Relaxed structures: ScAlN2

One point defect at a time was put into strained ScAlN2: N vacancy; Al-on-Sc antisite; Al vacancy. The perfect cell has 36 atoms. Its lattice was held, and the atoms relaxed.

A neutral Al-on-Sc antisite in ScAlN2 (C2/m), under +1% of biaxial strain in the (11-20) plane ({110} on the underlying cubic axes), 36-atom cell, relaxed in PBE (VASP):
{"group": "C2/m", "cell": {"a": 10.139, "b": 9.132, "c": 8.704, "beta": 114.86}, "sites": [["Al", "2a", 0, 0, 0], ["Al", "2c", 0, 0, 0.5], ["Al", "4h", 0, 0.3323, 0.5], ["Al", "4i", 0.1693, 0.5, 0.8371], ["Al", "8j", 0.1638, 0.1631, 0.8348], ["N", "4i", 0.0093, 0, 0.759], ["N", "4i", 0.1577, 0.5, 0.585], ["N", "4i", 0.1756, 0.5, 0.0823], ["N", "8j", 0.01, 0.3324, 0.7496], ["N", "8j", 0.1566, 0.1657, 0.5848], ["N", "8j", 0.17, 0.1596, 0.0767], ["Sc", "4g", 0, 0.3305, 0], ["Sc", "4i", 0.1659, 0.5, 0.3329], ["Sc", "8j", 0.1669, 0.1656, 0.33]]}
